Crystal record: Cu2PtNiAl2 (P4mm)

This crystal was modelled from Co2PtNiAl2 (P4mm; itself made from CoAl by substitution) by replacing Co by Cu.

Our DFT code relaxed the cell in r2SCAN, with our DFT code's soft PAW datasets, plane waves to 500 eV, Gaussian smearing of 0.1 eV. A copy was also relaxed with the hybrid HSE06 (our DFT code) and the machine-learned potential PET-OMat-S.

Computing times, on virtual CPUs of a shared AMD EPYC server
Method | k-points | One run
r2SCAN (our DFT code) | 13×13×4 | 61 s on 1 CPU
r2SCAN+SOC (VASP) | 13×13×4 | not given
LAK (VASP) | 13×13×4 | not given
HSE06 (our DFT code) | 11×11×3 | 46 s on 4 CPUs
PET-OMat-S | n/a | under 1 s on 1 CPU
One run is the wall time to compute the 6-atom cell from scratch, at fixed geometry with those k-points, plus any analysis of its bands, orbitals and charges, which differs between methods.

A machine-learned potential finds that this structure, once disturbed, distorts and gains at least 29 meV per atom. The properties listed below are for a state with no moment on Ni. HSE06 tends to make a metal's bands too wide and its moments too large, so a GGA is often nearer to measurement. The density of states is a broadened average over interpolated bands, and can be 20% or more from the value at the Fermi level itself.

Property | r2SCAN | HSE06 | PET-OMat-S
Formation energy (eV/atom) | −0.323 | −0.345 | −0.304
Volume per atom (Å³) | 12.75 | 12.92 | 13.08
Density of states at E_F (states/eV per atom) | 0.39 | 0.31 | n/a
Highest phonon at Γ (cm⁻¹) | 330 | 318 | 308

It has no band gap in r2SCAN, and the states at the Fermi level are mainly Pt d, Ni d and Al p. It has none in HSE06 either. Local-orbital vdW-DF2 in the program SIESTA disagrees on the volume per atom, giving 14.30 Å³. The force field EAM has no result, as it relaxes the crystal to another structure.

At 0 K, r2SCAN finds no imaginary vibration at the zone centre, though PBEsol in our DFT code finds it unstable against strain.

The crystal is tetragonal (P4mm). Its primitive cell in extended XYZ format, in Å:
6
Lattice="3.0129 0 0 0 3.0129 0 0 0 8.4265" pbc="T T T"
Al 0 0 0.038
Al 0 0 5.516
Cu 1.506 1.506 7.027
Cu 1.506 1.506 1.318
Ni 1.506 1.506 4.37
Pt 0 0 2.799